Crystal record: Zr12Al5GaN6 (P-62m)

This crystal was derived from Zr2InN (P63/mmc) by replacing 83.3% of the In by Al in an ordered pattern, then replacing In by Ga.

We optimised the atoms and lattice with plane-wave r2SCAN in VASP, keeping the symmetry. For comparison we relaxed it with the machine-learned potential PET-OMat-S.

Computing times, on virtual CPUs of a shared AMD EPYC server
Method | k-points | One run
r2SCAN (VASP) | 7×7×2 | 2.8 min on 16 CPUs
PET-OMat-S | n/a | under 1 s on 1 CPU
One run is the wall time to compute the 24-atom cell from scratch, at fixed geometry with those k-points, plus any analysis of its bands, orbitals and charges, which differs between methods.

The density of states is a broadened average over interpolated bands, and can be 20% or more from the value at the Fermi level itself.

The crystal is hexagonal, P-62m (No. 189), with a = 5.620 Å, c = 14.351 Å. Its sites are N 6i (0, 0.6660, 0.2511); Zr 6i (0, 0.3326, 0.3402), 4h (1/3, 2/3, 0.1616), 2e (0, 0, 0.1620); Al 3f (0, 0.3325, 0), 2d (1/3, 2/3, 1/2); Ga 1b (0, 0, 1/2).

Formation energy (eV/atom): r2SCAN gives −1.241, PET-OMat-S gives −1.138
Volume per atom (Å³): r2SCAN gives 16.35, PET-OMat-S gives 16.52
Bulk modulus (GPa): PET-OMat-S gives 128
Density of states within 0.4 eV of E_F (states/eV per atom): r2SCAN gives 0.37

It has no band gap in r2SCAN, and the states at the Fermi level are mainly Zr d.

At 0 K, PET-OMat-S finds no imaginary vibration at the zone centre.